Relaxed structures: Nb3AsP2

The P and As atoms of Nb3AsP2 were arranged in different patterns on the sites that they share. All patterns used one cell of 12 atoms with 6 of these sites, and the atoms and the lattice relaxed.

Nb3AsP2 (Cm), Cm order with 42% unlike pairs, relaxed in PBEsol (GPAW):
{"group": "Cm", "cell": {"a": 11.876, "b": 3.342, "c": 10.129, "beta": 106.51}, "sites": [["As", "2a", 0.0838, 0, 0.6963], ["As", "2a", 0.085, 0, 0.3607], ["Nb", "2a", 0.0009, 0.5, 0.8405], ["Nb", "2a", 0.002, 0.5, 0.1614], ["Nb", "2a", 0.2549, 0, 0.9212], ["Nb", "2a", 0.2557, 0, 0.2486], ["Nb", "2a", 0.2573, 0, 0.5869], ["Nb", "2a", 0.4979, 0, 0.4992], ["P", "2a", 0.0872, 0, 0.0292], ["P", "2a", 0.3336, 0.5, 0.4437], ["P", "2a", 0.3351, 0.5, 0.7809], ["P", "2a", 0.3365, 0.5, 0.1113]]}
